Relaxed structures: Co5AlCu

Biaxial strain was applied to Co5AlCu in the (001) plane. Positive strain is tensile. The atoms and the rest of the lattice relaxed, so that the only stress is the imposed one.

Co5AlCu (I4mm), spin-polarized, relaxed in HSE06 (doubtful):
{"group": "I4mm", "cell": {"a": 2.634, "c": 24.186}, "sites": [["Al", "2a", 0, 0, 0.7164], ["Co", "2a", 0, 0, 0.1446], ["Co", "2a", 0, 0, 0.2861], ["Co", "2a", 0, 0, 0.4265], ["Co", "2a", 0, 0, 0.8578], ["Co", "2a", 0, 0, 0.9976], ["Cu", "2a", 0, 0, 0.571]]}

Co5AlCu (I4mm), -0.8% biaxial strain in the (001) plane, spin-polarized, relaxed in PBEsol:
{"group": "I4mm", "cell": {"a": 2.536, "c": 23.548}, "sites": [["Al", "2a", 0, 0, 0.7154], ["Co", "2a", 0, 0, 0.1434], ["Co", "2a", 0, 0, 0.2889], ["Co", "2a", 0, 0, 0.4286], ["Co", "2a", 0, 0, 0.8565], ["Co", "2a", 0, 0, 0.9964], ["Cu", "2a", 0, 0, 0.5708]]}

Co5AlCu (I4mm), -0.8% biaxial strain in the (001) plane, spin-polarized, relaxed in HSE06 (doubtful):
{"group": "I4mm", "cell": {"a": 2.612, "c": 24.436}, "sites": [["Al", "2a", 0, 0, 0.7163], ["Co", "2a", 0, 0, 0.1446], ["Co", "2a", 0, 0, 0.286], ["Co", "2a", 0, 0, 0.4266], ["Co", "2a", 0, 0, 0.8577], ["Co", "2a", 0, 0, 0.9977], ["Cu", "2a", 0, 0, 0.571]]}

Co5AlCu (I4mm), +0.8% biaxial strain in the (001) plane, spin-polarized, relaxed in PBEsol:
{"group": "I4mm", "cell": {"a": 2.577, "c": 22.955}, "sites": [["Al", "2a", 0, 0, 0.7148], ["Co", "2a", 0, 0, 0.1434], ["Co", "2a", 0, 0, 0.2888], ["Co", "2a", 0, 0, 0.4289], ["Co", "2a", 0, 0, 0.8566], ["Co", "2a", 0, 0, 0.9965], ["Cu", "2a", 0, 0, 0.571]]}

Co5AlCu (I4mm), +1.6% biaxial strain in the (001) plane, spin-polarized, relaxed in PBEsol:
{"group": "I4mm", "cell": {"a": 2.597, "c": 22.644}, "sites": [["Al", "2a", 0, 0, 0.7145], ["Co", "2a", 0, 0, 0.1436], ["Co", "2a", 0, 0, 0.2886], ["Co", "2a", 0, 0, 0.429], ["Co", "2a", 0, 0, 0.8566], ["Co", "2a", 0, 0, 0.9967], ["Cu", "2a", 0, 0, 0.5711]]}

Co5AlCu (I4mm), +1.6% biaxial strain in the (001) plane, other dimensions held, spin-polarized, relaxed in PBEsol:
{"group": "I4mm", "cell": {"a": 2.597, "c": 23.253}, "sites": [["Al", "2a", 0, 0, 0.7151], ["Co", "2a", 0, 0, 0.1434], ["Co", "2a", 0, 0, 0.2892], ["Co", "2a", 0, 0, 0.4288], ["Co", "2a", 0, 0, 0.8566], ["Co", "2a", 0, 0, 0.996], ["Cu", "2a", 0, 0, 0.5708]]}

Co5AlCu (I4mm), +1.6% biaxial strain in the (001) plane, other dimensions held, spin-polarized, relaxed in HSE06 (doubtful):
{"group": "I4mm", "cell": {"a": 2.676, "c": 24.195}, "sites": [["Al", "2a", 0, 0, 0.7165], ["Co", "2a", 0, 0, 0.1442], ["Co", "2a", 0, 0, 0.2861], ["Co", "2a", 0, 0, 0.426], ["Co", "2a", 0, 0, 0.8593], ["Co", "2a", 0, 0, 0.9975], ["Cu", "2a", 0, 0, 0.5703]]}
